Relaxed structures: Fe3Co

Films of Fe3Co with (110) faces were cut to different thicknesses. Each has the bulk's composition, and bare surfaces. The in-plane lattice was held at the bulk's, and all atoms relaxed.

Fe3Co (Fm-3m), spin-polarized, relaxed in PBE (GPAW):
{"group": "Fm-3m", "cell": {"a": 5.708}, "sites": [["Co", "4a", 0, 0, 0], ["Fe", "4b", 0, 0, 0.5], ["Fe", "8c", 0.25, 0.25, 0.25]]}

The (110) surface of Fe3Co (Fm-3m), 4.0 Å film, spin-polarized, relaxed in PBE (GPAW):
8
Lattice="4.0362 0 0 0 5.7081 0 0 0 15.0116" pbc="T T F"
Fe 2.018 0 6.437
Fe 0 1.493 6.527
Fe 0 4.216 6.527
Co 2.018 2.854 6.654
Co 0 0 8.358
Fe 2.018 1.362 8.485
Fe 2.018 4.347 8.485
Fe 0 2.854 8.575

The (110) surface of Fe3Co (Fm-3m), 6.0 Å film, spin-polarized, relaxed in PBE (GPAW):
12
Lattice="4.0362 0 0 0 5.7081 0 0 0 17.0232" pbc="T T F"
Fe 2.018 0 6.454
Fe 0 1.448 6.504
Fe 0 4.26 6.504
Co 2.018 2.854 6.594
Co 0 0 8.512
Fe 2.018 1.402 8.512
Fe 0 2.854 8.512
Fe 2.018 4.306 8.512
Co 2.018 2.854 10.429
Fe 0 1.448 10.519
Fe 0 4.26 10.519
Fe 2.018 0 10.569

The (110) surface of Fe3Co (Fm-3m), 8.0 Å film, spin-polarized, relaxed in PBE (GPAW):
16
Lattice="4.0362 0 0 0 5.7081 0 0 0 19.0348" pbc="T T F"
Fe 2.018 0 6.456
Fe 0 1.446 6.506
Fe 0 4.262 6.506
Co 2.018 2.854 6.586
Co 0 0 8.488
Fe 2.018 1.415 8.498
Fe 0 2.854 8.508
Fe 2.018 4.293 8.498
Fe 2.018 0 10.527
Fe 0 1.439 10.537
Co 2.018 2.854 10.547
Fe 0 4.269 10.537
Co 0 0 12.449
Fe 2.018 1.408 12.529
Fe 2.018 4.3 12.529
Fe 0 2.854 12.578
